Relaxed structures: Bi2Te2Se

In Bi2Te2Se, one Bi atom in 14 was replaced by Si or Sb. All runs used one cell of 35 atoms, in which the atoms and the lattice relaxed.

Bi2Te2Se (R-3m), relaxed in r2SCAN+D3(BJ) (our DFT code):
{"group": "R-3m", "cell": {"a": 4.303, "c": 30.994}, "sites": [["Bi", "6c", 0, 0, 0.393], ["Se", "3a", 0, 0, 0], ["Te", "6c", 0, 0, 0.2172]]}

Bi2Te2Se (R-3m), relaxed in rVV10 (our DFT code):
{"group": "R-3m", "cell": {"a": 4.392, "c": 30.724}, "sites": [["Bi", "6c", 0, 0, 0.3944], ["Se", "3a", 0, 0, 0], ["Te", "6c", 0, 0, 0.2143]]}

Bi2Te2Se (R-3m), relaxed in r2SCAN+D3(BJ)-ATM+SOC (our DFT code):
{"group": "R-3m", "cell": {"a": 4.326, "c": 30.579}, "sites": [["Bi", "6c", 0, 0, 0.3938], ["Se", "3a", 0, 0, 0], ["Te", "6c", 0, 0, 0.2153]]}

Bi2Te2Se (R-3m), relaxed in HSE06+D3(BJ) (VASP):
{"group": "R-3m", "cell": {"a": 4.231, "c": 29.546}, "sites": [["Bi", "6c", 0, 0, 0.3948], ["Se", "3a", 0, 0, 0], ["Te", "6c", 0, 0, 0.2126]]}

Bi2Te2Se (R-3m), relaxed in optB88-vdW (CP2K):
{"group": "R-3m", "cell": {"a": 4.398, "c": 31.194}, "sites": [["Bi", "6c", 0, 0, 0.3937], ["Se", "3a", 0, 0, 0], ["Te", "6c", 0, 0, 0.2157]]}

Si substituting for Bi in Bi2Te2Se (R-3m), 1 in 14, relaxed in r2SCAN+D3(BJ) (our DFT code):
{"group": "R3", "cell": {"a": 11.313, "c": 30.854}, "sites": [["Bi", "3a", 0, 0, 0.9651], ["Bi", "9b", 0.0424, 0.2384, 0.6309], ["Bi", "9b", 0.0471, 0.2398, 0.8453], ["Bi", "9b", 0.142, 0.7126, 0.9642], ["Bi", "9b", 0.1461, 0.721, 0.1788], ["Se", "3a", 0, 0, 0.5705], ["Se", "9b", 0.047, 0.2361, 0.238], ["Se", "9b", 0.1447, 0.717, 0.5711], ["Si", "3a", 0, 0, 0.1694], ["Te", "3a", 0, 0, 0.3547], ["Te", "3a", 0, 0, 0.788], ["Te", "9b", 0.0489, 0.2395, 0.0217], ["Te", "9b", 0.052, 0.2395, 0.4546], ["Te", "9b", 0.1404, 0.712, 0.3552], ["Te", "9b", 0.159, 0.71, 0.7908]]}

Si substituting for Bi in Bi2Te2Se (R-3m), 1 in 14, relaxed in rVV10 (our DFT code):
{"group": "R3", "cell": {"a": 11.547, "c": 30.629}, "sites": [["Bi", "3a", 0, 0, 0.3196], ["Bi", "9b", 0.0461, 0.8085, 0.9868], ["Bi", "9b", 0.0531, 0.8121, 0.7751], ["Bi", "9b", 0.1371, 0.4285, 0.3201], ["Bi", "9b", 0.1408, 0.4263, 0.1086], ["Se", "3a", 0, 0, 0.715], ["Se", "9b", 0.0506, 0.8109, 0.3812], ["Se", "9b", 0.1449, 0.4311, 0.7145], ["Si", "3a", 0, 0, 0.1164], ["Te", "3a", 0, 0, 0.5007], ["Te", "3a", 0, 0, 0.9283], ["Te", "9b", 0.0436, 0.8062, 0.5942], ["Te", "9b", 0.0436, 0.8258, 0.1639], ["Te", "9b", 0.1428, 0.4274, 0.9281], ["Te", "9b", 0.1451, 0.4273, 0.5007]]}

Si substituting for Bi in Bi2Te2Se (R-3m), 1 in 14, relaxed in r2SCAN+D3(BJ)-ATM+SOC (our DFT code):
{"group": "R3", "cell": {"a": 11.391, "c": 30.532}, "sites": [["Bi", "3a", 0, 0, 0.536], ["Bi", "9b", 0.05, 0.2377, 0.2026], ["Bi", "9b", 0.052, 0.243, 0.4147], ["Bi", "9b", 0.1414, 0.7172, 0.7483], ["Bi", "9b", 0.1444, 0.7164, 0.5367], ["Se", "3a", 0, 0, 0.1425], ["Se", "9b", 0.04, 0.204, 0.8038], ["Se", "9b", 0.1423, 0.7167, 0.1429], ["Si", "3a", 0, 0, 0.7576], ["Te", "3a", 0, 0, 0.3582], ["Te", "3a", 0, 0, 0.9284], ["Te", "9b", 0.0461, 0.2381, 0.5938], ["Te", "9b", 0.0525, 0.2408, 0.0244], ["Te", "9b", 0.1396, 0.7071, 0.9271], ["Te", "9b", 0.1687, 0.7072, 0.3649]]}

Si substituting for Bi in Bi2Te2Se (R-3m), 1 in 14, relaxed in HSE06+D3(BJ) (VASP):
{"group": "R3", "cell": {"a": 11.119, "c": 29.476}, "sites": [["Bi", "3a", 0, 0, 0.6812], ["Bi", "9b", 0.0422, 0.2376, 0.3474], ["Bi", "9b", 0.0479, 0.2403, 0.5577], ["Bi", "9b", 0.1422, 0.7126, 0.6801], ["Bi", "9b", 0.145, 0.7191, 0.8913], ["Se", "3a", 0, 0, 0.2852], ["Se", "9b", 0.0469, 0.2359, 0.9523], ["Se", "9b", 0.1441, 0.7173, 0.2857], ["Si", "3a", 0, 0, 0.8811], ["Te", "3a", 0, 0, 0.0735], ["Te", "3a", 0, 0, 0.4977], ["Te", "9b", 0.0489, 0.2397, 0.7402], ["Te", "9b", 0.0507, 0.239, 0.1645], ["Te", "9b", 0.139, 0.71, 0.0745], ["Te", "9b", 0.1558, 0.7113, 0.5002]]}

Si substituting for Bi in Bi2Te2Se (R-3m), 1 in 14, relaxed in optB88-vdW (CP2K):
{"group": "R3", "cell": {"a": 11.559, "c": 31.077}, "sites": [["Bi", "3a", 0, 0, 0.6798], ["Bi", "9b", 0.0421, 0.2383, 0.3456], ["Bi", "9b", 0.0479, 0.2402, 0.5587], ["Bi", "9b", 0.1418, 0.713, 0.6793], ["Bi", "9b", 0.1455, 0.7204, 0.8921], ["Se", "3a", 0, 0, 0.2849], ["Se", "9b", 0.047, 0.2354, 0.9521], ["Se", "9b", 0.1445, 0.7169, 0.2853], ["Si", "3a", 0, 0, 0.8855], ["Te", "3a", 0, 0, 0.0704], ["Te", "3a", 0, 0, 0.5007], ["Te", "9b", 0.0486, 0.2392, 0.7373], ["Te", "9b", 0.0515, 0.2396, 0.1673], ["Te", "9b", 0.1401, 0.7113, 0.0709], ["Te", "9b", 0.1598, 0.7099, 0.5042]]}

Sb substituting for Bi in Bi2Te2Se (R-3m), 1 in 14, relaxed in r2SCAN+D3(BJ) (our DFT code):
{"group": "R3", "cell": {"a": 11.368, "c": 30.966}, "sites": [["Bi", "3a", 0, 0, 0.9644], ["Bi", "9b", 0.0459, 0.2384, 0.631], ["Bi", "9b", 0.0467, 0.2383, 0.8453], ["Bi", "9b", 0.1424, 0.7135, 0.9643], ["Bi", "9b", 0.1444, 0.7167, 0.1787], ["Sb", "3a", 0, 0, 0.1772], ["Se", "3a", 0, 0, 0.571], ["Se", "9b", 0.0476, 0.2392, 0.238], ["Se", "9b", 0.1432, 0.7151, 0.5712], ["Te", "3a", 0, 0, 0.3541], ["Te", "3a", 0, 0, 0.7884], ["Te", "9b", 0.0484, 0.2385, 0.0209], ["Te", "9b", 0.0492, 0.2385, 0.4551], ["Te", "9b", 0.1419, 0.7138, 0.3544], ["Te", "9b", 0.1488, 0.7129, 0.7894]]}

Sb substituting for Bi in Bi2Te2Se (R-3m), 1 in 14, relaxed in rVV10 (our DFT code):
{"group": "R3", "cell": {"a": 11.606, "c": 30.708}, "sites": [["Bi", "3a", 0, 0, 0.6801], ["Bi", "9b", 0.046, 0.2382, 0.3467], ["Bi", "9b", 0.047, 0.2383, 0.5581], ["Bi", "9b", 0.1425, 0.7137, 0.68], ["Bi", "9b", 0.1441, 0.7163, 0.8915], ["Sb", "3a", 0, 0, 0.8902], ["Se", "3a", 0, 0, 0.2854], ["Se", "9b", 0.0475, 0.2384, 0.9522], ["Se", "9b", 0.1432, 0.7151, 0.2855], ["Te", "3a", 0, 0, 0.0713], ["Te", "3a", 0, 0, 0.4998], ["Te", "9b", 0.0482, 0.2385, 0.738], ["Te", "9b", 0.049, 0.2385, 0.1665], ["Te", "9b", 0.1418, 0.7134, 0.0716], ["Te", "9b", 0.148, 0.713, 0.5008]]}

Sb substituting for Bi in Bi2Te2Se (R-3m), 1 in 14, relaxed in r2SCAN+D3(BJ)-ATM+SOC (our DFT code):
{"group": "R3", "cell": {"a": 11.424, "c": 30.58}, "sites": [["Bi", "3a", 0, 0, 0.6794], ["Bi", "9b", 0.0463, 0.2382, 0.3459], ["Bi", "9b", 0.0472, 0.2386, 0.5586], ["Bi", "9b", 0.1425, 0.714, 0.6795], ["Bi", "9b", 0.1439, 0.7165, 0.892], ["Sb", "3a", 0, 0, 0.8922], ["Se", "3a", 0, 0, 0.2854], ["Se", "9b", 0.047, 0.2364, 0.9519], ["Se", "9b", 0.1431, 0.7151, 0.2855], ["Te", "3a", 0, 0, 0.0704], ["Te", "3a", 0, 0, 0.5008], ["Te", "9b", 0.0477, 0.2383, 0.737], ["Te", "9b", 0.0495, 0.2387, 0.1675], ["Te", "9b", 0.142, 0.7128, 0.0704], ["Te", "9b", 0.1499, 0.7125, 0.5023]]}

Sb substituting for Bi in Bi2Te2Se (R-3m), 1 in 14, relaxed in HSE06+D3(BJ) (VASP):
{"group": "R3", "cell": {"a": 11.173, "c": 29.537}, "sites": [["Bi", "3a", 0, 0, 0.3195], ["Bi", "9b", 0.0471, 0.8093, 0.9863], ["Bi", "9b", 0.0497, 0.8106, 0.7756], ["Bi", "9b", 0.1411, 0.4287, 0.3196], ["Bi", "9b", 0.1421, 0.4281, 0.109], ["Sb", "3a", 0, 0, 0.1096], ["Se", "3a", 0, 0, 0.7145], ["Se", "9b", 0.0485, 0.8099, 0.3811], ["Se", "9b", 0.1434, 0.4296, 0.7147], ["Te", "3a", 0, 0, 0.5018], ["Te", "3a", 0, 0, 0.927], ["Te", "9b", 0.046, 0.8079, 0.5934], ["Te", "9b", 0.0462, 0.8154, 0.1673], ["Te", "9b", 0.1428, 0.428, 0.927], ["Te", "9b", 0.1439, 0.4281, 0.5018]]}

Sb substituting for Bi in Bi2Te2Se (R-3m), 1 in 14, relaxed in optB88-vdW (CP2K):
{"group": "R3", "cell": {"a": 11.62, "c": 31.174}, "sites": [["Bi", "3a", 0, 0, 0.6794], ["Bi", "9b", 0.046, 0.2383, 0.346], ["Bi", "9b", 0.047, 0.2384, 0.5589], ["Bi", "9b", 0.1425, 0.7136, 0.6793], ["Bi", "9b", 0.1441, 0.7163, 0.8922], ["Sb", "3a", 0, 0, 0.8908], ["Se", "3a", 0, 0, 0.2854], ["Se", "9b", 0.0476, 0.239, 0.9523], ["Se", "9b", 0.1432, 0.715, 0.2855], ["Te", "3a", 0, 0, 0.07], ["Te", "3a", 0, 0, 0.5012], ["Te", "9b", 0.0482, 0.2385, 0.7366], ["Te", "9b", 0.0489, 0.2385, 0.1679], ["Te", "9b", 0.1419, 0.7137, 0.0702], ["Te", "9b", 0.1478, 0.7131, 0.5021]]}
